Relaxed structures: MgZrTiO5

In MgZrTiO5, one Ti atom in 6 was replaced by Sc, Nb or Sb. All runs used one cell of 48 atoms, in which the atoms and the lattice relaxed.

MgZrTiO5 (Cmc21), relaxed in r2SCAN:
{"group": "Cmc2_1", "cell": {"a": 3.817, "b": 10.04, "c": 10.33}, "sites": [["Mg", "4a", 0, 0.1418, 0.4431], ["O", "4a", 0, 0.04, 0.6197], ["O", "4a", 0, 0.0463, 0.8893], ["O", "4a", 0, 0.2333, 0.2396], ["O", "4a", 0, 0.2946, 0.9322], ["O", "4a", 0, 0.3201, 0.5732], ["Ti", "4a", 0, 0.1316, 0.0512], ["Zr", "4a", 0, 0.1923, 0.7518]]}

MgZrTiO5 (Cmc21), relaxed in PBEsol:
{"group": "Cmc2_1", "cell": {"a": 3.811, "b": 10.034, "c": 10.285}, "sites": [["Mg", "4a", 0, 0.1416, 0.443], ["O", "4a", 0, 0.0392, 0.6205], ["O", "4a", 0, 0.0467, 0.8891], ["O", "4a", 0, 0.2334, 0.2391], ["O", "4a", 0, 0.2945, 0.9319], ["O", "4a", 0, 0.3199, 0.5735], ["Ti", "4a", 0, 0.1323, 0.0514], ["Zr", "4a", 0, 0.1925, 0.7515]]}

MgZrTiO5 (Cmc21), relaxed in r2SCAN+D3(BJ)-ATM:
{"group": "Cmc2_1", "cell": {"a": 3.811, "b": 10.014, "c": 10.306}, "sites": [["Mg", "4a", 0, 0.1419, 0.4429], ["O", "4a", 0, 0.0404, 0.6196], ["O", "4a", 0, 0.0461, 0.889], ["O", "4a", 0, 0.2325, 0.2399], ["O", "4a", 0, 0.2949, 0.9326], ["O", "4a", 0, 0.3206, 0.5731], ["Ti", "4a", 0, 0.1315, 0.0512], ["Zr", "4a", 0, 0.1927, 0.7518]]}

Sc substituting for Ti in MgZrTiO5 (Cmc21), 1 in 6, spin-polarized, relaxed in r2SCAN:
48
Lattice="5.7716 -5.0475 -0.0035 -5.7716 -5.0475 -0.0035 0 -0.0073 -10.3109" pbc="T T T"
Mg -0.034 -8.675 -9.737
Mg -1.89 -3.628 -9.734
Mg 1.924 -3.62 -9.683
O 1.924 -8.062 -9.563
O -1.955 -8.021 -9.589
O 0.031 -2.974 -9.585
O -1.911 -5.521 -9.182
O -0.013 -0.474 -9.179
O 1.924 -5.46 -8.923
Zr -1.915 -6.978 -7.757
Zr -0.009 -1.931 -7.753
Zr 1.924 -7.097 -7.746
O -0.021 -7.769 -7.617
O -1.903 -2.722 -7.613
O 1.924 -2.638 -7.582
O 1.924 -5.411 -6.474
O -1.92 -5.441 -6.393
O -0.004 -0.394 -6.389
O -1.921 -8.262 -5.908
O 1.924 -8.267 -5.894
O -0.003 -3.215 -5.905
Ti -0.024 -8.766 -5.695
Ti -1.9 -3.719 -5.692
Ti 1.924 -3.602 -5.682
Mg -1.908 -6.475 -4.56
Mg -0.016 -1.428 -4.557
O 0.005 -7.124 -4.468
Mg 1.924 -6.526 -4.536
O -1.929 -2.077 -4.464
O 1.924 -2.064 -4.511
O 1.924 -4.593 -4.09
O -0.038 -9.63 -4.027
O -1.886 -4.582 -4.024
Zr -0.031 -8.167 -2.605
Zr -1.893 -3.119 -2.602
Zr 1.924 -3.13 -2.579
O -1.948 -7.416 -2.546
O 1.924 -7.447 -2.512
O 0.024 -2.369 -2.542
O -0.012 -9.704 -1.253
O -1.912 -4.657 -1.25
O 1.924 -4.536 -1.185
O -0.097 -6.935 -0.782
O -1.827 -1.888 -0.778
O 1.924 -1.794 -0.794
Sc 1.924 -6.427 -0.613
Ti -1.935 -6.383 -0.541
Ti 0.011 -1.335 -0.538

Sc substituting for Ti in MgZrTiO5 (Cmc21), 1 in 6, spin-polarized, relaxed in PBEsol:
48
Lattice="5.7611 -5.0397 -0.0031 -5.7611 -5.0397 -0.0031 0 -0.0066 -10.2734" pbc="T T T"
Mg -0.031 -8.662 -9.696
Mg -1.89 -3.622 -9.693
Mg 1.92 -3.619 -9.654
O -1.949 -8.01 -9.551
O 1.92 -8.048 -9.519
O 0.029 -2.97 -9.548
O -1.91 -5.518 -9.147
O -0.01 -0.478 -9.143
O 1.92 -5.467 -8.928
Zr 1.92 -7.055 -7.709
Zr -1.914 -6.972 -7.725
Zr -0.007 -1.932 -7.722
O -0.018 -7.743 -7.584
O -1.903 -2.704 -7.58
O 1.92 -2.648 -7.552
O -1.922 -5.426 -6.379
O 1.92 -5.409 -6.409
O 0.001 -0.386 -6.376
O -1.918 -8.251 -5.892
O 1.92 -8.255 -5.875
O -0.003 -3.212 -5.888
Ti -0.02 -8.744 -5.677
Ti -1.9 -3.704 -5.674
Ti 1.92 -3.612 -5.67
Mg -1.908 -6.464 -4.547
Mg 1.92 -6.505 -4.525
O 1.92 -2.063 -4.488
Mg -0.012 -1.424 -4.544
O 0.003 -7.115 -4.448
O -1.923 -2.075 -4.445
O 1.92 -4.577 -4.053
O -0.039 -9.611 -4.011
O -1.882 -4.571 -4.008
Zr -0.03 -8.151 -2.595
Zr -1.89 -3.111 -2.592
Zr 1.92 -3.108 -2.574
O -1.941 -7.396 -2.525
O 1.92 -7.439 -2.5
O 0.02 -2.357 -2.522
O -0.007 -9.697 -1.255
O -1.913 -4.657 -1.252
O 1.92 -4.535 -1.201
O -0.093 -6.928 -0.779
O -1.828 -1.888 -0.776
O 1.92 -1.8 -0.789
Sc 1.92 -6.418 -0.609
Ti -1.926 -6.381 -0.543
Ti 0.006 -1.341 -0.54

Sc substituting for Ti in MgZrTiO5 (Cmc21), 1 in 6, spin-polarized, relaxed in r2SCAN+D3(BJ)-ATM:
48
Lattice="5.7623 -5.0344 -0.0031 -5.7623 -5.0344 -0.0031 0 -0.0066 -10.2876" pbc="T T T"
Mg -0.034 -8.652 -9.713
Mg -1.887 -3.617 -9.71
Mg 1.921 -3.61 -9.661
O -1.951 -8.004 -9.57
O 0.031 -2.97 -9.566
O 1.921 -8.048 -9.543
O -1.907 -5.505 -9.158
O -0.013 -0.471 -9.155
O 1.921 -5.446 -8.903
Zr 1.921 -7.083 -7.728
Zr -1.911 -6.963 -7.739
Zr -0.009 -1.929 -7.736
O -0.021 -7.756 -7.602
O -1.9 -2.721 -7.599
O 1.921 -2.638 -7.566
O 1.921 -5.4 -6.461
O -1.917 -5.43 -6.377
O -0.003 -0.396 -6.374
O -1.918 -8.244 -5.893
O 1.921 -8.248 -5.879
O -0.003 -3.21 -5.89
Ti -0.024 -8.744 -5.682
Ti -1.897 -3.709 -5.679
Ti 1.921 -3.593 -5.67
O 0.005 -7.1 -4.46
Mg -1.905 -6.458 -4.549
Mg 1.921 -6.508 -4.524
O -1.926 -2.066 -4.457
O 1.921 -2.054 -4.503
Mg -0.015 -1.424 -4.545
O 1.921 -4.581 -4.078
O -0.038 -9.605 -4.014
O -1.883 -4.571 -4.011
Zr -0.03 -8.141 -2.598
Zr -1.89 -3.106 -2.595
Zr 1.921 -3.118 -2.574
O -1.945 -7.389 -2.54
O 1.921 -7.421 -2.508
O 0.024 -2.354 -2.537
O -0.012 -9.676 -1.249
O -1.909 -4.642 -1.246
O 1.921 -4.521 -1.183
O -0.096 -6.913 -0.777
O -1.825 -1.879 -0.773
O 1.921 -1.786 -0.79
Sc 1.921 -6.408 -0.607
Ti -1.932 -6.365 -0.541
Ti 0.011 -1.331 -0.538

Sc substituting for Ti in MgZrTiO5 (Cmc21), 1 in 6, spin-polarized, relaxed in HSE06:
48
Lattice="5.7547 -5.0473 0.0009 -5.7547 -5.0473 0.0009 0 0.0017 -10.3103" pbc="T T T"
Mg -0.045 -8.685 -9.739
Mg 1.918 -3.658 -9.69
Mg -1.873 -3.638 -9.74
O -1.962 -8.01 -9.565
O 0.044 -2.963 -9.566
O 1.918 -8.097 -9.548
O -1.896 -5.526 -9.193
O -0.022 -0.479 -9.194
O 1.918 -5.497 -8.962
Zr 1.918 -7.091 -7.78
Zr -1.906 -6.951 -7.749
Zr -0.012 -1.904 -7.75
O -0.024 -7.738 -7.596
O -1.894 -2.691 -7.596
O 1.918 -2.597 -7.541
O 1.918 -5.341 -6.536
O -1.911 -5.404 -6.397
O -0.008 -0.356 -6.398
O -1.909 -8.217 -5.897
O 1.918 -8.221 -5.89
O -0.009 -3.169 -5.897
Ti -0.016 -8.74 -5.687
Ti -1.902 -3.693 -5.688
Ti 1.918 -3.515 -5.665
Mg -1.885 -6.454 -4.552
Mg -0.033 -1.407 -4.553
O 1.918 -2.041 -4.496
O 0.009 -7.122 -4.435
Mg 1.918 -6.543 -4.439
O -1.928 -2.074 -4.436
O 1.918 -4.579 -4.147
O -0.035 -9.612 -4.035
O -1.884 -4.565 -4.036
Zr -0.032 -8.187 -2.585
Zr 1.918 -3.15 -2.571
Zr -1.886 -3.14 -2.586
O 1.918 -7.479 -2.492
O -1.943 -7.442 -2.53
O 0.025 -2.395 -2.531
O -0.026 -9.734 -1.255
O -1.892 -4.687 -1.256
O 1.918 -4.558 -1.22
O -0.104 -6.965 -0.771
O -1.815 -1.917 -0.772
O 1.918 -1.808 -0.807
Sc 1.918 -6.436 -0.561
Ti -1.932 -6.401 -0.536
Ti 0.014 -1.353 -0.537

Nb substituting for Ti in MgZrTiO5 (Cmc21), 1 in 6, spin-polarized, relaxed in r2SCAN:
48
Lattice="5.7458 -5.0408 -0.0043 -5.7458 -5.0408 -0.0043 0 -0.0088 -10.3603" pbc="T T T"
Mg -0.016 -8.685 -9.758
Mg -1.899 -3.644 -9.754
O -1.912 -8.028 -9.653
Mg 1.915 -3.581 -9.733
O 1.915 -8.015 -9.639
O -0.004 -2.987 -9.649
O -1.928 -5.522 -9.213
O 1.915 -5.497 -9.193
O 0.013 -0.481 -9.209
Zr -1.914 -6.971 -7.801
Zr -0.001 -1.93 -7.796
O 0.003 -7.725 -7.665
Zr 1.915 -6.982 -7.738
O -1.918 -2.684 -7.66
O 1.915 -2.683 -7.665
O 1.915 -5.454 -6.409
O -1.904 -5.448 -6.428
O -0.011 -0.408 -6.424
O 1.915 -8.276 -5.953
O -1.918 -8.261 -5.942
O 0.002 -3.22 -5.938
Ti -0.01 -8.755 -5.738
Ti -1.905 -3.714 -5.734
Ti 1.915 -3.703 -5.725
Mg -1.897 -6.475 -4.618
Mg 1.915 -6.465 -4.589
Mg -0.019 -1.435 -4.614
O 0.012 -7.126 -4.484
O -1.927 -2.085 -4.48
O 1.915 -2.053 -4.481
O -0.022 -9.633 -4.049
O -1.893 -4.592 -4.045
O 1.915 -4.565 -4.024
Zr 1.915 -3.067 -2.651
Zr -0.019 -8.193 -2.638
Zr -1.896 -3.152 -2.634
O -1.909 -7.408 -2.493
O 1.915 -7.419 -2.478
O -0.006 -2.367 -2.489
O 0.002 -9.659 -1.238
O -1.917 -4.618 -1.234
O 1.915 -4.595 -1.224
O 0.011 -6.863 -0.774
O -1.927 -1.822 -0.77
O 1.915 -1.823 -0.768
Ti -1.947 -6.384 -0.551
Nb 1.915 -6.38 -0.564
Ti 0.032 -1.343 -0.547

Nb substituting for Ti in MgZrTiO5 (Cmc21), 1 in 6, spin-polarized, relaxed in PBEsol:
48
Lattice="5.7368 -5.0353 -0.0022 -5.7368 -5.0353 -0.0022 0 -0.0046 -10.3143" pbc="T T T"
Mg -0.016 -8.671 -9.71
Mg -1.896 -3.636 -9.708
Mg 1.912 -3.577 -9.688
O -1.91 -8.009 -9.609
O 1.912 -8.003 -9.595
O -0.002 -2.974 -9.607
O -1.925 -5.518 -9.171
O 0.013 -0.483 -9.169
O 1.912 -5.492 -9.146
Zr -1.911 -6.966 -7.754
Zr -0.001 -1.931 -7.752
Zr 1.912 -6.972 -7.699
O 0.002 -7.715 -7.629
O -1.915 -2.679 -7.627
O 1.912 -2.68 -7.628
O -1.902 -5.436 -6.408
O 1.912 -5.44 -6.387
O -0.01 -0.4 -6.406
O 1.912 -8.26 -5.923
O -1.914 -8.245 -5.916
O 0.002 -3.21 -5.914
Ti -0.008 -8.734 -5.712
Ti -1.905 -3.699 -5.71
Ti 1.912 -3.687 -5.7
Mg -1.894 -6.464 -4.594
Mg 1.912 -6.452 -4.568
Mg -0.018 -1.429 -4.592
O 0.013 -7.116 -4.454
O -1.925 -2.081 -4.452
O 1.912 -2.049 -4.457
O -0.025 -9.616 -4.025
O -1.888 -4.581 -4.023
O 1.912 -4.554 -4.002
Zr -0.022 -8.181 -2.622
Zr -1.891 -3.145 -2.62
Zr 1.912 -3.062 -2.636
O -1.907 -7.399 -2.472
O 1.912 -7.416 -2.455
O -0.005 -2.364 -2.47
O 0 -9.661 -1.236
O -1.912 -4.626 -1.234
O 1.912 -4.596 -1.225
O 0.002 -6.854 -0.769
O -1.914 -1.819 -0.767
O 1.912 -1.817 -0.767
Nb 1.912 -6.381 -0.563
Ti -1.941 -6.382 -0.542
Ti 0.029 -1.346 -0.54

Nb substituting for Ti in MgZrTiO5 (Cmc21), 1 in 6, spin-polarized, relaxed in r2SCAN+D3(BJ)-ATM:
48
Lattice="5.7365 -5.0275 -0.0058 -5.7365 -5.0275 -0.0058 0 -0.0119 -10.3338" pbc="T T T"
Mg -0.016 -8.665 -9.734
Mg -1.896 -3.637 -9.728
Mg 1.912 -3.573 -9.708
O -1.908 -8.015 -9.631
O 1.912 -8.001 -9.617
O -0.004 -2.988 -9.626
O -1.925 -5.509 -9.187
O 1.912 -5.484 -9.166
O 0.013 -0.481 -9.181
Zr -1.911 -6.959 -7.785
Zr -0.001 -1.931 -7.779
Zr 1.912 -6.97 -7.722
O 0.003 -7.714 -7.648
O -1.915 -2.686 -7.642
O 1.912 -2.686 -7.646
O -1.9 -5.438 -6.412
O 1.912 -5.442 -6.393
O -0.012 -0.411 -6.406
O 1.912 -8.262 -5.937
O -1.915 -8.246 -5.927
O 0.003 -3.219 -5.921
Ti -0.009 -8.736 -5.725
Ti -1.903 -3.709 -5.719
Ti 1.912 -3.696 -5.71
Mg -1.893 -6.461 -4.606
Mg 1.912 -6.45 -4.576
Mg -0.019 -1.434 -4.6
O 0.012 -7.105 -4.481
O -1.924 -2.077 -4.476
O 1.912 -2.046 -4.476
O -0.022 -9.61 -4.039
O -1.891 -4.583 -4.033
O 1.912 -4.554 -4.012
Zr -0.019 -8.167 -2.633
Zr -1.893 -3.139 -2.627
Zr 1.912 -3.054 -2.644
O -1.906 -7.379 -2.496
O 1.912 -7.39 -2.481
O -0.006 -2.351 -2.491
O 0.002 -9.628 -1.237
O -1.914 -4.601 -1.232
O 1.912 -4.577 -1.223
O 0.011 -6.843 -0.773
O -1.923 -1.816 -0.767
O 1.912 -1.817 -0.766
Ti -1.944 -6.367 -0.554
Nb 1.912 -6.361 -0.565
Ti 0.032 -1.339 -0.548

Sb substituting for Ti in MgZrTiO5 (Cmc21), 1 in 6, spin-polarized, relaxed in r2SCAN:
48
Lattice="5.7563 -5.0544 -0.0189 -5.7563 -5.0544 -0.0189 0 -0.0386 -10.3872" pbc="T T T"
Mg -0.029 -8.72 -9.822
Mg -1.89 -3.666 -9.803
O -1.932 -8.048 -9.677
Mg 1.919 -3.613 -9.735
O 0.014 -2.994 -9.658
O 1.919 -8.091 -9.649
O -1.919 -5.556 -9.261
O 1.919 -5.521 -9.165
O 0 -0.501 -9.242
Zr -1.919 -7.013 -7.824
Zr 0.001 -1.959 -7.805
O -0.004 -7.761 -7.684
Zr 1.919 -7.028 -7.749
O -1.915 -2.707 -7.665
O 1.919 -2.698 -7.678
O -1.919 -5.478 -6.464
O 1.919 -5.492 -6.414
O 0 -0.423 -6.446
O -1.928 -8.324 -5.996
O 1.919 -8.339 -5.976
O 0.01 -3.27 -5.977
Ti -0.016 -8.804 -5.77
Ti -1.903 -3.75 -5.751
Ti 1.919 -3.746 -5.726
O -0.008 -7.174 -4.551
Mg -1.911 -6.512 -4.644
Mg 1.919 -6.523 -4.594
Mg -0.008 -1.457 -4.625
O -1.911 -2.12 -4.532
O 1.919 -2.09 -4.546
O -0.061 -9.677 -4.099
O -1.858 -4.622 -4.08
O 1.919 -4.594 -4.039
Zr -0.037 -8.221 -2.685
O 1.919 -7.559 -2.656
Zr -1.882 -3.167 -2.666
Zr 1.919 -3.073 -2.657
O -1.926 -7.403 -2.571
O 0.008 -2.349 -2.552
O -0.03 -9.707 -1.278
O -1.889 -4.653 -1.259
O 1.919 -4.476 -1.2
O -0.081 -6.932 -0.808
O -1.838 -1.878 -0.789
O 1.919 -1.775 -0.791
Sb 1.919 -6.368 -0.556
Ti -1.95 -6.378 -0.549
Ti 0.031 -1.324 -0.53

Sb substituting for Ti in MgZrTiO5 (Cmc21), 1 in 6, spin-polarized, relaxed in PBEsol:
48
Lattice="5.7503 -5.0543 -0.0171 -5.7503 -5.0543 -0.0171 0 -0.0352 -10.3413" pbc="T T T"
Mg -0.029 -8.722 -9.775
Mg -1.888 -3.668 -9.758
Mg 1.917 -3.616 -9.692
O 1.917 -8.099 -9.596
O -1.932 -8.045 -9.628
O 0.015 -2.991 -9.611
O -1.917 -5.56 -9.218
O 0 -0.506 -9.201
O 1.917 -5.518 -9.107
Zr -1.916 -7.015 -7.785
Zr 0 -1.961 -7.768
Zr 1.917 -7.027 -7.713
O -0.004 -7.758 -7.642
O -1.913 -2.703 -7.625
O 1.917 -2.695 -7.634
O -1.915 -5.467 -6.444
O 1.917 -5.481 -6.39
O -0.002 -0.413 -6.427
O -1.923 -8.315 -5.966
O 1.917 -8.337 -5.948
O 0.006 -3.261 -5.949
Ti -0.012 -8.797 -5.746
Ti -1.904 -3.743 -5.728
Ti 1.917 -3.735 -5.707
Mg -1.906 -6.508 -4.622
Mg 1.917 -6.509 -4.568
Mg -0.011 -1.453 -4.605
O 0 -7.173 -4.518
O -1.917 -2.119 -4.501
O 1.917 -2.084 -4.528
O -0.058 -9.67 -4.076
O -1.858 -4.616 -4.059
O 1.917 -4.582 -4.021
Zr -0.042 -8.217 -2.667
Zr -1.875 -3.163 -2.65
O 1.917 -7.534 -2.596
O -1.924 -7.402 -2.558
Zr 1.917 -3.065 -2.65
O 0.007 -2.347 -2.541
O -0.033 -9.72 -1.281
O -1.884 -4.665 -1.264
O 1.917 -4.474 -1.212
O -0.089 -6.949 -0.809
O -1.828 -1.895 -0.792
O 1.917 -1.778 -0.791
Sb 1.917 -6.378 -0.566
Ti -1.951 -6.385 -0.547
Ti 0.034 -1.331 -0.53

Sb substituting for Ti in MgZrTiO5 (Cmc21), 1 in 6, spin-polarized, relaxed in r2SCAN+D3(BJ)-ATM:
48
Lattice="5.7477 -5.0411 -0.0182 -5.7477 -5.0411 -0.0182 0 -0.0373 -10.3615" pbc="T T T"
Mg -0.028 -8.696 -9.794
Mg -1.888 -3.655 -9.776
O -1.93 -8.031 -9.656
Mg 1.916 -3.602 -9.711
O 1.916 -8.073 -9.629
O 0.014 -2.989 -9.638
O -1.916 -5.539 -9.234
O 0 -0.498 -9.216
O 1.916 -5.505 -9.139
Zr -1.916 -6.998 -7.804
Zr 0 -1.957 -7.786
O -0.003 -7.749 -7.669
Zr 1.916 -7.013 -7.731
O -1.912 -2.708 -7.651
O 1.916 -2.698 -7.661
O -1.916 -5.466 -6.447
O 1.916 -5.48 -6.398
O 0 -0.425 -6.429
O -1.925 -8.305 -5.978
O 1.916 -8.32 -5.959
O 0.009 -3.264 -5.96
Ti -0.015 -8.782 -5.755
Ti -1.9 -3.741 -5.737
Ti 1.916 -3.737 -5.713
Mg -1.908 -6.494 -4.631
Mg 1.916 -6.504 -4.581
Mg -0.008 -1.453 -4.612
O -0.007 -7.151 -4.541
O -1.909 -2.11 -4.523
O 1.916 -2.079 -4.538
O -0.062 -9.652 -4.084
O -1.854 -4.611 -4.065
O 1.916 -4.582 -4.025
Zr -0.038 -8.195 -2.677
Zr -1.878 -3.154 -2.658
Zr 1.916 -3.06 -2.651
O 1.916 -7.53 -2.646
O -1.924 -7.375 -2.565
O 0.008 -2.334 -2.546
O -0.031 -9.677 -1.273
O -1.885 -4.636 -1.254
O 1.916 -4.462 -1.198
O -0.079 -6.91 -0.804
O -1.837 -1.869 -0.786
O 1.916 -1.767 -0.787
Sb 1.916 -6.351 -0.557
Ti -1.947 -6.361 -0.548
Ti 0.031 -1.32 -0.53

Sb substituting for Ti in MgZrTiO5 (Cmc21), 1 in 6, spin-polarized, relaxed in HSE06:
48
Lattice="5.742 -5.0508 -0.0202 -5.742 -5.0508 -0.0202 0 -0.0414 -10.3659" pbc="T T T"
Mg -0.029 -8.72 -9.811
Mg -1.885 -3.67 -9.791
O -1.928 -8.035 -9.65
Mg 1.914 -3.615 -9.714
O 1.914 -8.079 -9.615
O 0.014 -2.984 -9.63
O -1.911 -5.559 -9.257
O 1.914 -5.522 -9.151
O -0.003 -0.509 -9.237
Zr -1.915 -6.999 -7.805
Zr 0.001 -1.948 -7.785
O -0.005 -7.736 -7.65
Zr 1.914 -7.014 -7.728
O 1.914 -2.679 -7.653
O -1.909 -2.686 -7.63
O -1.915 -5.463 -6.459
O 1.914 -5.481 -6.402
O 0.001 -0.412 -6.438
O -1.925 -8.316 -5.994
O 1.914 -8.329 -5.971
O 0.011 -3.265 -5.974
Ti -0.017 -8.795 -5.762
Ti -1.897 -3.744 -5.742
Ti 1.914 -3.744 -5.714
Mg -1.908 -6.503 -4.639
Mg 1.914 -6.519 -4.582
Mg -0.006 -1.453 -4.619
O -0.012 -7.181 -4.538
O -1.902 -2.13 -4.518
O 1.914 -2.101 -4.532
O -0.063 -9.665 -4.104
O -1.851 -4.614 -4.083
O 1.914 -4.586 -4.04
Zr -0.037 -8.226 -2.683
O 1.914 -7.576 -2.658
Zr -1.877 -3.175 -2.663
O -1.923 -7.417 -2.557
Zr 1.914 -3.081 -2.649
O 0.009 -2.366 -2.537
O -0.028 -9.715 -1.285
O -1.886 -4.665 -1.265
O 1.914 -4.478 -1.202
O -0.086 -6.94 -0.815
O -1.828 -1.89 -0.795
O 1.914 -1.774 -0.793
Sb 1.914 -6.366 -0.553
Ti -1.946 -6.377 -0.55
Ti 0.032 -1.326 -0.529
